Relaxed structures: ZnGeAs2

In ZnGeAs2, one Zn atom in 16 was replaced by Si, P or Se. All runs used one cell of 64 atoms, in which the atoms and the lattice relaxed.

Si substituting for Zn in ZnGeAs2 (I-42d), 1 in 16, relaxed in r2SCAN:
{"group": "I-4", "cell": {"a": 11.368, "c": 22.522}, "sites": [["As", "8g", 0.1222, 0.8768, 0.9384], ["As", "8g", 0.1237, 0.6257, 0.5626], ["As", "8g", 0.124, 0.3747, 0.4368], ["As", "8g", 0.1243, 0.6261, 0.8131], ["As", "8g", 0.1245, 0.3735, 0.187], ["As", "8g", 0.1249, 0.8751, 0.6873], ["As", "8g", 0.125, 0.1262, 0.8109], ["As", "8g", 0.1255, 0.8745, 0.4374], ["Ge", "2c", 0, 0.5, 0.25], ["Ge", "2d", 0, 0.5, 0.75], ["Ge", "4e", 0, 0, 0.2508], ["Ge", "8g", 0.0008, 0.2496, 0.6252], ["Ge", "8g", 0.0044, 0.7506, 0.1258], ["Ge", "8g", 0.2486, 0.2494, 0.4982], ["Si", "2a", 0, 0, 0], ["Zn", "2b", 0, 0, 0.5], ["Zn", "4f", 0, 0.5, 0.0003], ["Zn", "8g", 0.0011, 0.7504, 0.3745], ["Zn", "8g", 0.0045, 0.2506, 0.8746], ["Zn", "8g", 0.2483, 0.7512, 0.7508]]}

Si substituting for Zn in ZnGeAs2 (I-42d), 1 in 16, relaxed in PBEsol:
{"group": "I-4", "cell": {"a": 11.334, "c": 22.487}, "sites": [["As", "8g", 0.122, 0.8762, 0.9381], ["As", "8g", 0.1227, 0.3746, 0.4368], ["As", "8g", 0.1236, 0.6245, 0.5626], ["As", "8g", 0.1242, 0.6273, 0.8131], ["As", "8g", 0.1244, 0.8745, 0.4374], ["As", "8g", 0.125, 0.126, 0.3127], ["As", "8g", 0.125, 0.1272, 0.8108], ["As", "8g", 0.1256, 0.3736, 0.1871], ["Ge", "2c", 0, 0.5, 0.25], ["Ge", "2d", 0, 0.5, 0.75], ["Ge", "4e", 0, 0, 0.2508], ["Ge", "8g", 0.0009, 0.2497, 0.6253], ["Ge", "8g", 0.0044, 0.7504, 0.1258], ["Ge", "8g", 0.2486, 0.2493, 0.4981], ["Si", "2a", 0, 0, 0], ["Zn", "2b", 0, 0, 0.5], ["Zn", "4f", 0, 0.5, 0.0003], ["Zn", "8g", 0.0011, 0.7505, 0.3745], ["Zn", "8g", 0.0044, 0.2503, 0.8747], ["Zn", "8g", 0.2483, 0.7512, 0.7508]]}

P substituting for Zn in ZnGeAs2 (I-42d), 1 in 16, relaxed in r2SCAN:
{"group": "I-4", "cell": {"a": 11.391, "c": 22.472}, "sites": [["As", "8g", 0.124, 0.8757, 0.4371], ["As", "8g", 0.124, 0.6261, 0.5624], ["As", "8g", 0.1245, 0.3747, 0.4374], ["As", "8g", 0.1245, 0.6248, 0.3124], ["As", "8g", 0.1245, 0.8748, 0.1882], ["As", "8g", 0.1246, 0.8749, 0.6876], ["As", "8g", 0.1247, 0.625, 0.8126], ["As", "8g", 0.1294, 0.8699, 0.9357], ["Ge", "2c", 0, 0.5, 0.25], ["Ge", "2d", 0, 0.5, 0.75], ["Ge", "4e", 0, 0, 0.2504], ["Ge", "8g", 0.0004, 0.2496, 0.6252], ["Ge", "8g", 0.002, 0.7485, 0.1257], ["Ge", "8g", 0.2471, 0.2474, 0.4991], ["P", "2a", 0, 0, 0], ["Zn", "2b", 0, 0, 0.5], ["Zn", "4f", 0, 0.5, 0], ["Zn", "8g", 0.0002, 0.2497, 0.3747], ["Zn", "8g", 0.0039, 0.2517, 0.8741], ["Zn", "8g", 0.2495, 0.2495, 0.2497]]}

P substituting for Zn in ZnGeAs2 (I-42d), 1 in 16, relaxed in PBEsol:
{"group": "I-4", "cell": {"a": 11.352, "c": 22.448}, "sites": [["As", "8g", 0.1231, 0.8755, 0.4372], ["As", "8g", 0.1233, 0.3747, 0.4374], ["As", "8g", 0.124, 0.6249, 0.5624], ["As", "8g", 0.1246, 0.6264, 0.8127], ["As", "8g", 0.1247, 0.626, 0.3125], ["As", "8g", 0.1252, 0.1258, 0.3125], ["As", "8g", 0.1253, 0.1258, 0.8116], ["As", "8g", 0.1277, 0.8704, 0.9355], ["Ge", "2c", 0, 0.5, 0.25], ["Ge", "2d", 0, 0.5, 0.75], ["Ge", "4e", 0, 0, 0.2506], ["Ge", "8g", 0.0005, 0.2497, 0.6252], ["Ge", "8g", 0.0022, 0.7486, 0.1258], ["Ge", "8g", 0.2475, 0.2478, 0.4991], ["P", "2a", 0, 0, 0], ["Zn", "2b", 0, 0, 0.5], ["Zn", "4f", 0, 0.5, 0.0001], ["Zn", "8g", 0.0002, 0.2497, 0.3747], ["Zn", "8g", 0.0043, 0.2516, 0.8741], ["Zn", "8g", 0.2493, 0.7507, 0.7504]]}

Se substituting for Zn in ZnGeAs2 (I-42d), 1 in 16, relaxed in r2SCAN:
64
Lattice="-11.4023 0.0178 0.0028 -0.0179 11.413 0.03 -5.6894 -5.7273 -11.2045" pbc="T T T"
Zn -11.386 -5.705 -11.188
Zn -5.765 -5.685 -11.183
Ge -14.253 -2.859 -11.185
Ge -8.549 -2.856 -11.189
Ge -8.618 2.882 -11.167
As -7.342 1.17 -10.001
As -12.83 -4.279 -9.798
As -7.167 -4.274 -9.76
As -10.017 -1.466 -9.803
As -15.657 -1.432 -9.78
As -12.824 1.435 -9.769
As -15.568 4.39 -9.841
As -9.983 4.314 -9.727
Se -5.272 2.29 -8.821
Zn -11.4 -2.889 -8.401
Zn -5.701 -2.863 -8.389
Ge -14.17 -0.072 -8.383
Ge -8.647 -0.044 -8.367
Zn -11.407 2.862 -8.361
Ge -8.575 5.724 -8.283
Ge -14.252 5.773 -8.309
As -7.044 4.316 -7.075
As -12.763 -1.464 -6.98
As -7.143 -1.416 -7.001
As -9.972 1.448 -6.958
As -12.819 4.327 -6.96
As -4.082 1.274 -6.854
As -4.306 7.145 -6.926
As -10.016 7.163 -6.944
Zn -8.492 2.964 -5.651
Zn -8.57 -2.827 -5.575
Zn -2.84 -2.846 -5.581
Ge -11.4 0.014 -5.588
Ge -5.749 -0.005 -5.564
Ge -5.792 5.73 -5.572
Zn -2.835 2.957 -5.509
Ge -11.409 5.74 -5.541
As -9.987 -1.389 -4.172
As -4.285 -1.411 -4.201
As -12.833 1.434 -4.198
As -7.143 1.477 -4.2
As -9.98 4.288 -4.188
As -4.334 4.336 -4.166
As -7.15 7.173 -4.155
As -12.838 7.158 -4.143
Zn -8.549 0.037 -2.784
Zn -2.867 0.014 -2.786
Ge -11.405 2.847 -2.805
Ge -5.713 2.871 -2.779
Zn -8.575 5.729 -2.78
Zn -2.876 5.724 -2.753
Ge -11.422 8.592 -2.755
Ge -5.725 8.584 -2.78
As -9.99 1.442 -1.372
As -4.283 1.455 -1.384
As -1.43 4.247 -1.423
As -7.148 4.288 -1.384
As -9.975 7.19 -1.373
As -4.31 7.176 -1.376
As -7.111 10.02 -1.385
As -1.46 9.987 -1.357
Zn -11.353 5.66 -0.063
Zn -5.726 5.73 0.014
Ge -8.515 8.599 0.006

Se substituting for Zn in ZnGeAs2 (I-42d), 1 in 16, relaxed in PBEsol:
64
Lattice="-11.3459 0.019 -0.0001 -0.019 11.3737 0.0277 -5.6635 -5.7047 -11.196" pbc="T T T"
Zn -11.331 -5.682 -11.182
Zn -5.748 -5.65 -11.18
Ge -14.187 -2.845 -11.174
Ge -8.505 -2.835 -11.181
Zn -11.369 0.01 -11.177
Ge -8.583 2.889 -11.162
As -7.31 1.14 -10.033
As -12.764 -4.273 -9.794
As -9.984 -1.453 -9.797
As -15.595 -1.424 -9.765
As -12.76 1.439 -9.76
As -15.536 4.379 -9.838
As -7.126 -4.253 -9.749
As -9.952 4.307 -9.716
Se -5.277 2.255 -8.847
Zn -11.343 -2.889 -8.403
Zn -5.675 -2.854 -8.376
Ge -14.112 -0.057 -8.37
Ge -8.607 -0.041 -8.353
Zn -11.355 2.852 -8.354
Ge -8.522 5.694 -8.274
Ge -14.199 5.753 -8.302
As -6.949 4.268 -7.114
As -12.696 -1.468 -6.985
As -7.11 -1.423 -6.991
As -12.76 4.302 -6.959
As -9.918 1.468 -6.948
As -9.961 7.146 -6.942
As -4.287 7.14 -6.911
As -4.077 1.288 -6.833
Zn -8.422 2.968 -5.671
Zn -14.165 -2.807 -5.576
Zn -8.531 -2.814 -5.57
Ge -11.344 0.017 -5.59
Ge -5.765 5.711 -5.567
Ge -5.727 -0.006 -5.549
Zn -2.831 2.959 -5.503
Ge -11.354 5.721 -5.541
As -9.925 -1.378 -4.17
As -4.253 -1.406 -4.194
As -12.792 1.429 -4.207
As -7.128 1.48 -4.195
As -9.909 4.27 -4.203
As -4.302 4.333 -4.151
As -7.135 7.147 -4.154
As -12.789 7.137 -4.144
Zn -8.504 0.039 -2.779
Zn -2.858 0.02 -2.785
Ge -11.345 2.832 -2.819
Ge -5.686 2.863 -2.774
Zn -8.535 5.703 -2.783
Ge -5.699 8.55 -2.777
Ge -11.368 8.567 -2.759
Zn -2.857 5.709 -2.742
As -9.94 1.427 -1.374
As -4.261 1.442 -1.38
As -1.412 4.246 -1.427
As -7.115 4.289 -1.381
As -4.289 7.138 -1.369
As -9.919 7.16 -1.383
As -7.078 9.998 -1.384
As -1.456 9.972 -1.365
Zn -11.267 5.632 -0.078
Ge -8.484 8.576 0.011
